Trigonal PbHg3S3Te from first principles

This crystal was built from PbCd3S3Te (R3m; itself made from CdS by substitution) by replacing Cd by Hg.

The geometry is from r2SCAN (VASP, 450 eV cutoff) under symmetry constraints. Single-point runs followed with the hybrid HSE06 (VASP). Values from PBEsol (VASP) and the machine-learned potential MACE-MPA-0 follow a separate relaxation.

Computing times, on virtual CPUs of a shared Intel Xeon server
Method | k-points | One run
r2SCAN (VASP) | 7×7×7 | 4.9 min on 4 CPUs
PBEsol (VASP) | 7×7×7 | 3.4 min on 1 CPU
HLE17 (VASP) | 7×7×7 | 4.5 min on 2 CPUs
HSE06 (VASP) | 4×4×4 | 7.3 min on 16 CPUs
MACE-MPA-0 | n/a | under 1 s on 1 CPU
One run is the wall time to compute the 8-atom cell from scratch, at fixed geometry with those k-points, plus any analysis of its bands, orbitals and charges, which differs between methods. Semilocal runs correct the energies, forces and stresses of HSE06 (VASP) for a coarse k-mesh, and a single run's time leaves them out.

A machine-learned potential finds that this structure, once disturbed, distorts and gains at least 39 meV per atom. Spin-orbit coupling is left out of the properties listed below, though the crystal holds Hg, Pb and Te. The formation energy's elemental references include the S8 molecule. The HSE06 k-mesh is coarse, which can put its gap about 0.1 eV off.

{"space_group": "R3m (No. 160, hexagonal axes)", "abc_angstrom": [4.269, 4.269, 45.839], "angles": [90, 90, 120], "sites": [["S", "3a", 0, 0, 0.0563], ["S", "3a", 0, 0, 0.5757], ["S", "3a", 0, 0, 0.3162], ["Hg", "3a", 0, 0, 0.9974], ["Hg", "3a", 0, 0, 0.7375], ["Hg", "3a", 0, 0, 0.2578], ["Te", "3a", 0, 0, 0.8021], ["Pb", "3a", 0, 0, 0.507]]}

Method | Band gap (eV) | Formation energy (eV/atom) | Volume per atom (Å³)
r2SCAN | 0.09 | −0.193 | 30.15
HSE06 | 0.51 | n/a | n/a
PBEsol | 0.00 | −0.137 | 29.23
MACE-MPA-0 | n/a | −0.139 | 31.11

At 0 K, MACE-MPA-0 finds a vibration that is very soft or unstable.